Relaxed structures: Au3Ge

In Au3Ge at 15 GPa, every Au atom was replaced by Pd or Pt. Each began in the structure of Au3Ge, and the atoms and the lattice relaxed at 15 GPa within its symmetry.

Au3Ge (Fm-3m), at 15 GPa, relaxed in rVV10 (Quantum ESPRESSO):
{"group": "Fm-3m", "cell": {"a": 6.464}, "sites": [["Au", "4a", 0, 0, 0], ["Au", "8c", 0.25, 0.25, 0.25], ["Ge", "4b", 0, 0, 0.5]]}

Pd3Ge (Fm-3m), at 15 GPa, relaxed in r2SCAN (VASP):
{"group": "Fm-3m", "cell": {"a": 6.05}, "sites": [["Ge", "4b", 0, 0, 0.5], ["Pd", "4a", 0, 0, 0], ["Pd", "8c", 0.25, 0.25, 0.25]]}

Pd3Ge (Fm-3m), at 15 GPa, relaxed in PBEsol (GPAW):
{"group": "Fm-3m", "cell": {"a": 6.016}, "sites": [["Ge", "4b", 0, 0, 0.5], ["Pd", "4a", 0, 0, 0], ["Pd", "8c", 0.25, 0.25, 0.25]]}

Pd3Ge (Fm-3m), at 15 GPa, relaxed in rVV10 (Quantum ESPRESSO):
{"group": "Fm-3m", "cell": {"a": 6.121}, "sites": [["Ge", "4b", 0, 0, 0.5], ["Pd", "4a", 0, 0, 0], ["Pd", "8c", 0.25, 0.25, 0.25]]}

Pt3Ge (Fm-3m), at 15 GPa, relaxed in r2SCAN (VASP):
{"group": "Fm-3m", "cell": {"a": 6.155}, "sites": [["Ge", "4b", 0, 0, 0.5], ["Pt", "4a", 0, 0, 0], ["Pt", "8c", 0.25, 0.25, 0.25]]}

Pt3Ge (Fm-3m), at 15 GPa, relaxed in PBEsol (GPAW):
{"group": "Fm-3m", "cell": {"a": 6.125}, "sites": [["Ge", "4b", 0, 0, 0.5], ["Pt", "4a", 0, 0, 0], ["Pt", "8c", 0.25, 0.25, 0.25]]}

Pt3Ge (Fm-3m), at 15 GPa, relaxed in rVV10 (Quantum ESPRESSO):
{"group": "Fm-3m", "cell": {"a": 6.236}, "sites": [["Ge", "4b", 0, 0, 0.5], ["Pt", "4a", 0, 0, 0], ["Pt", "8c", 0.25, 0.25, 0.25]]}
